Relaxed structures: Ta2Se

One point defect at a time was put into a sheet of Ta2Se: Ta vacancy (13-fold site); Ta vacancy (14-fold site). The perfect cell has 54 atoms. Its lattice was held, and the atoms relaxed.

A sheet of Ta2Se, relaxed in r2SCAN:
54
Lattice="10.1217 0 0 0 10.1217 0 0 0 20.3512" pbc="T T F"
Se 0 1.687 6.567
Se 3.374 1.687 6.567
Se 6.748 1.687 6.567
Se 0 5.061 6.567
Se 3.374 5.061 6.567
Se 6.748 5.061 6.567
Se 0 8.435 6.567
Se 3.374 8.435 6.567
Se 6.748 8.435 6.567
Ta 1.687 0 7.79
Ta 5.061 0 7.79
Ta 8.435 0 7.79
Ta 1.687 3.374 7.79
Ta 5.061 3.374 7.79
Ta 8.435 3.374 7.79
Ta 1.687 6.748 7.79
Ta 5.061 6.748 7.79
Ta 8.435 6.748 7.79
Ta 0 1.687 9.412
Ta 3.374 1.687 9.412
Ta 6.748 1.687 9.412
Ta 0 5.061 9.412
Ta 3.374 5.061 9.412
Ta 6.748 5.061 9.412
Ta 0 8.435 9.412
Ta 3.374 8.435 9.412
Ta 6.748 8.435 9.412
Ta 1.687 0 10.939
Ta 5.061 0 10.939
Ta 8.435 0 10.939
Ta 1.687 3.374 10.939
Ta 5.061 3.374 10.939
Ta 8.435 3.374 10.939
Ta 1.687 6.748 10.939
Ta 5.061 6.748 10.939
Ta 8.435 6.748 10.939
Ta 0 1.687 12.561
Ta 3.374 1.687 12.561
Ta 6.748 1.687 12.561
Ta 0 5.061 12.561
Ta 3.374 5.061 12.561
Ta 6.748 5.061 12.561
Ta 0 8.435 12.561
Ta 3.374 8.435 12.561
Ta 6.748 8.435 12.561
Se 1.687 0 13.784
Se 5.061 0 13.784
Se 8.435 0 13.784
Se 1.687 3.374 13.784
Se 5.061 3.374 13.784
Se 8.435 3.374 13.784
Se 1.687 6.748 13.784
Se 5.061 6.748 13.784
Se 8.435 6.748 13.784

A sheet of Ta2Se, relaxed in PBEsol:
54
Lattice="10.0556 0 0 0 10.0556 0 0 0 20.3512" pbc="T T F"
Se 0 1.676 6.587
Se 3.352 1.676 6.587
Se 6.704 1.676 6.587
Se 0 5.028 6.587
Se 3.352 5.028 6.587
Se 6.704 5.028 6.587
Se 0 8.38 6.587
Se 3.352 8.38 6.587
Se 6.704 8.38 6.587
Ta 1.676 0 7.808
Ta 5.028 0 7.808
Ta 8.38 0 7.808
Ta 1.676 3.352 7.808
Ta 5.028 3.352 7.808
Ta 8.38 3.352 7.808
Ta 1.676 6.704 7.808
Ta 5.028 6.704 7.808
Ta 8.38 6.704 7.808
Ta 0 1.676 9.423
Ta 3.352 1.676 9.423
Ta 6.704 1.676 9.423
Ta 0 5.028 9.423
Ta 3.352 5.028 9.423
Ta 6.704 5.028 9.423
Ta 0 8.38 9.423
Ta 3.352 8.38 9.423
Ta 6.704 8.38 9.423
Ta 1.676 0 10.928
Ta 5.028 0 10.928
Ta 8.38 0 10.928
Ta 1.676 3.352 10.928
Ta 5.028 3.352 10.928
Ta 8.38 3.352 10.928
Ta 1.676 6.704 10.928
Ta 5.028 6.704 10.928
Ta 8.38 6.704 10.928
Ta 0 1.676 12.544
Ta 3.352 1.676 12.544
Ta 6.704 1.676 12.544
Ta 0 5.028 12.544
Ta 3.352 5.028 12.544
Ta 6.704 5.028 12.544
Ta 0 8.38 12.544
Ta 3.352 8.38 12.544
Ta 6.704 8.38 12.544
Se 1.676 0 13.764
Se 5.028 0 13.764
Se 8.38 0 13.764
Se 1.676 3.352 13.764
Se 5.028 3.352 13.764
Se 8.38 3.352 13.764
Se 1.676 6.704 13.764
Se 5.028 6.704 13.764
Se 8.38 6.704 13.764

A neutral Ta vacancy (13-fold site) in a sheet of Ta2Se, 54-atom cell, relaxed in r2SCAN:
53
Lattice="10.1217 0 0 0 10.1217 0 0 0 20.3512" pbc="T T F"
Se 0 1.687 6.527
Se 3.384 1.687 6.561
Se 6.738 1.687 6.561
Se 0 5.07 6.561
Se 3.38 5.067 6.567
Se 6.741 5.067 6.567
Se 0 8.425 6.561
Se 3.38 8.428 6.567
Se 6.741 8.428 6.567
Ta 5.061 0.001 7.803
Ta 1.688 3.375 7.79
Ta 5.061 3.373 7.803
Ta 8.434 3.375 7.79
Ta 1.686 6.748 7.803
Ta 5.061 6.748 7.814
Ta 8.436 6.748 7.803
Ta 1.688 10.121 7.79
Ta 8.434 10.121 7.79
Ta 0 1.687 9.36
Ta 3.366 1.687 9.413
Ta 6.756 1.687 9.413
Ta 0 5.053 9.413
Ta 3.377 5.064 9.418
Ta 6.745 5.064 9.418
Ta 0 8.443 9.413
Ta 3.377 8.432 9.418
Ta 6.745 8.432 9.418
Ta 1.638 0.049 10.947
Ta 8.484 0.049 10.947
Ta 1.638 3.325 10.947
Ta 8.484 3.325 10.947
Ta 5.061 6.748 10.949
Ta 5.061 0.007 10.952
Ta 5.061 3.367 10.952
Ta 1.68 6.748 10.952
Ta 8.442 6.748 10.952
Ta 3.386 1.687 12.579
Ta 6.736 1.687 12.579
Ta 0 5.073 12.579
Ta 3.386 5.073 12.596
Ta 6.736 5.073 12.596
Ta 0 8.423 12.579
Ta 3.386 8.423 12.596
Ta 6.736 8.423 12.596
Se 1.704 3.391 13.665
Se 8.418 3.391 13.665
Se 1.704 10.105 13.665
Se 8.418 10.105 13.665
Se 5.061 3.389 13.818
Se 1.702 6.748 13.818
Se 5.061 6.748 13.832
Se 8.42 6.748 13.818
Se 5.061 10.107 13.818

A neutral Ta vacancy (13-fold site) in a sheet of Ta2Se, 54-atom cell, relaxed in PBEsol:
53
Lattice="10.0556 0 0 0 10.0556 0 0 0 20.3512" pbc="T T F"
Se 0 1.676 6.535
Se 3.363 1.676 6.584
Se 6.693 1.676 6.584
Se 0 5.039 6.584
Se 3.358 5.034 6.591
Se 6.698 5.034 6.591
Se 0 8.368 6.584
Se 3.358 8.374 6.591
Se 6.698 8.374 6.591
Ta 1.674 0.002 7.806
Ta 5.028 0 7.82
Ta 8.382 0.002 7.806
Ta 1.674 3.35 7.806
Ta 8.382 3.35 7.806
Ta 5.028 3.352 7.82
Ta 1.676 6.704 7.82
Ta 5.028 6.704 7.834
Ta 8.38 6.704 7.82
Ta 0 1.676 9.364
Ta 3.345 1.676 9.423
Ta 6.711 1.676 9.423
Ta 0 5.021 9.423
Ta 3.354 5.03 9.431
Ta 6.702 5.03 9.431
Ta 0 8.387 9.423
Ta 3.354 8.378 9.431
Ta 6.702 8.378 9.431
Ta 5.028 0.006 10.941
Ta 1.623 0.053 10.934
Ta 8.433 0.053 10.934
Ta 1.623 3.299 10.934
Ta 5.028 3.346 10.941
Ta 8.433 3.299 10.934
Ta 1.67 6.704 10.941
Ta 5.028 6.704 10.939
Ta 8.385 6.704 10.941
Ta 3.369 1.676 12.559
Ta 6.687 1.676 12.559
Ta 0 5.045 12.559
Ta 3.364 5.04 12.58
Ta 6.692 5.04 12.58
Ta 0 8.363 12.559
Ta 3.364 8.368 12.58
Ta 6.692 8.368 12.58
Se 1.686 3.362 13.639
Se 8.37 3.362 13.639
Se 1.686 10.046 13.639
Se 8.37 10.046 13.639
Se 5.028 3.366 13.797
Se 1.69 6.704 13.797
Se 5.028 6.704 13.81
Se 8.366 6.704 13.797
Se 5.028 10.042 13.797

A neutral Ta vacancy (14-fold site) in a sheet of Ta2Se, 54-atom cell, relaxed in r2SCAN:
53
Lattice="10.1217 0 0 0 10.1217 0 0 0 20.3512" pbc="T T F"
Se 6.748 5.061 6.525
Se 3.384 1.697 6.622
Se 6.748 1.687 6.558
Se 10.111 1.697 6.622
Se 0 5.061 6.558
Se 3.374 5.061 6.558
Se 3.384 8.424 6.622
Se 6.748 8.435 6.558
Se 10.111 8.424 6.622
Ta 1.687 0 7.823
Ta 5.076 0 7.833
Ta 8.419 0 7.833
Ta 1.687 3.389 7.833
Ta 5.078 3.391 7.767
Ta 8.417 3.391 7.767
Ta 1.687 6.732 7.833
Ta 5.078 6.73 7.767
Ta 8.417 6.73 7.767
Ta 6.748 1.693 9.413
Ta 3.38 5.061 9.413
Ta 6.748 5.061 9.409
Ta 10.115 5.061 9.413
Ta 6.748 8.428 9.413
Ta 0.031 1.656 9.474
Ta 3.343 1.656 9.474
Ta 0.031 8.466 9.474
Ta 3.343 8.466 9.474
Ta 5.067 0 10.943
Ta 8.428 0 10.943
Ta 1.687 3.38 10.943
Ta 5.064 3.377 10.926
Ta 8.432 3.377 10.926
Ta 1.687 6.741 10.943
Ta 5.064 6.745 10.926
Ta 8.432 6.745 10.926
Ta 3.376 1.689 12.486
Ta 10.12 1.689 12.486
Ta 3.376 8.433 12.486
Ta 10.12 8.433 12.486
Ta 6.748 1.692 12.577
Ta 3.379 5.061 12.577
Ta 6.748 5.061 12.59
Ta 10.116 5.061 12.577
Ta 6.748 8.429 12.577
Se 1.687 0 13.602
Se 5.079 0 13.76
Se 8.417 0 13.76
Se 1.687 3.392 13.76
Se 5.054 3.367 13.788
Se 8.441 3.367 13.788
Se 1.687 6.73 13.76
Se 5.054 6.754 13.788
Se 8.441 6.754 13.788

A neutral Ta vacancy (14-fold site) in a sheet of Ta2Se, 54-atom cell, relaxed in PBEsol:
53
Lattice="10.0556 0 0 0 10.0556 0 0 0 20.3512" pbc="T T F"
Se 6.704 5.028 6.549
Se 3.361 1.685 6.635
Se 6.704 1.675 6.582
Se 10.047 1.685 6.635
Se 0.001 5.028 6.582
Se 3.351 5.028 6.582
Se 3.361 8.371 6.635
Se 6.704 8.38 6.582
Se 10.047 8.371 6.635
Ta 1.676 0 7.827
Ta 5.036 0 7.846
Ta 8.371 0 7.846
Ta 1.676 3.36 7.846
Ta 5.043 3.367 7.788
Ta 8.365 3.367 7.788
Ta 1.676 6.695 7.846
Ta 5.043 6.689 7.788
Ta 8.365 6.689 7.788
Ta 6.704 1.68 9.424
Ta 3.356 5.028 9.424
Ta 6.704 5.028 9.42
Ta 10.051 5.028 9.424
Ta 6.704 8.375 9.424
Ta 0.032 1.644 9.48
Ta 3.32 1.644 9.48
Ta 0.032 8.411 9.48
Ta 3.32 8.411 9.48
Ta 5.031 0 10.934
Ta 8.376 0 10.934
Ta 1.676 3.355 10.934
Ta 5.028 3.352 10.913
Ta 8.379 3.352 10.913
Ta 1.676 6.7 10.934
Ta 5.028 6.703 10.913
Ta 8.379 6.703 10.913
Ta 0.004 1.672 12.48
Ta 3.348 1.672 12.48
Ta 0.004 8.384 12.48
Ta 3.348 8.384 12.48
Ta 6.704 1.677 12.557
Ta -0.001 5.028 12.557
Ta 3.353 5.028 12.557
Ta 6.704 5.028 12.564
Ta 6.704 8.379 12.557
Se 1.676 0 13.611
Se 5.04 0 13.741
Se 8.367 0 13.741
Se 1.676 3.364 13.741
Se 1.676 6.691 13.741
Se 5.019 3.343 13.761
Se 8.388 3.343 13.761
Se 5.019 6.712 13.761
Se 8.388 6.712 13.761
